Relaxed structures: CuInO2

Films of CuInO2 with (11-20) faces were cut to different thicknesses. Each has the bulk's composition, and bare surfaces. The in-plane lattice was held at the bulk's, and all atoms relaxed.

The (11-20) surface of CuInO2 (P3m1), 7.0 Å film, relaxed in PBE (VASP):
16
Lattice="5.4921 0 0 0 6.031 0 0 0 18.2234" pbc="T T F"
In 5.438 4.974 6.298
O 3.337 5.011 6.598
O 0.87 3.124 6.738
Cu 2.819 3.317 7.182
In 5.444 1.973 8.19
Cu 2.76 5.945 8.215
O 0.609 5.979 8.208
O 3.32 1.843 8.319
O 3.32 4.858 9.904
Cu 2.76 2.93 10.008
O 0.609 2.963 10.015
In 5.444 4.988 10.034
Cu 2.819 0.302 11.041
O 0.87 0.108 11.485
O 3.337 1.996 11.625
In 5.438 1.958 11.926
